Relaxed structures: Ti2MoCo3Si3

In Ti2MoCo3Si3, a fraction x of the Co atoms was replaced by Ir. Every composition used one cell of 9 atoms with 3 of these sites, and the atoms and the lattice relaxed.

Ti2MoCo3Si3 (Amm2), relaxed in PBEsol (VASP):
{"group": "Amm2", "cell": {"a": 3.608, "b": 10.222, "c": 6.087}, "sites": [["Co", "2a", 0, 0, 0.2343], ["Co", "4d", 0, 0.1256, 0.8797], ["Mo", "2b", 0.5, 0, 0.5806], ["Si", "2b", 0.5, 0, 0.9878], ["Si", "4d", 0, 0.1635, 0.5022], ["Ti", "4e", 0.5, 0.2104, 0.2167]]}

Ti2MoCo2IrSi3 (Pm), relaxed in PBEsol (VASP):
{"group": "Pm", "cell": {"a": 6.017, "b": 3.671, "c": 6.081, "beta": 119.03}, "sites": [["Co", "1a", 0.2474, 0, 0.9932], ["Co", "1a", 0.7629, 0, 0.76], ["Ir", "1a", 0.9921, 0, 0.2452], ["Mo", "1b", 0.4211, 0.5, 0.4215], ["Si", "1a", 0.344, 0, 0.6721], ["Si", "1a", 0.6502, 0, 0.3369], ["Si", "1b", 0.0154, 0.5, 0.9981], ["Ti", "1b", 0.5742, 0.5, 0.9985], ["Ti", "1b", 0.9928, 0.5, 0.5744]]}

Ti2MoIr3Si3 (Amm2), relaxed in PBEsol (VASP):
{"group": "Amm2", "cell": {"a": 3.772, "b": 10.66, "c": 6.351}, "sites": [["Ir", "2a", 0, 0, 0.2438], ["Ir", "4d", 0, 0.1303, 0.8749], ["Mo", "2b", 0.5, 0, 0.585], ["Si", "2b", 0.5, 0, 0.9856], ["Si", "4d", 0, 0.1611, 0.5032], ["Ti", "4e", 0.5, 0.2085, 0.2147]]}
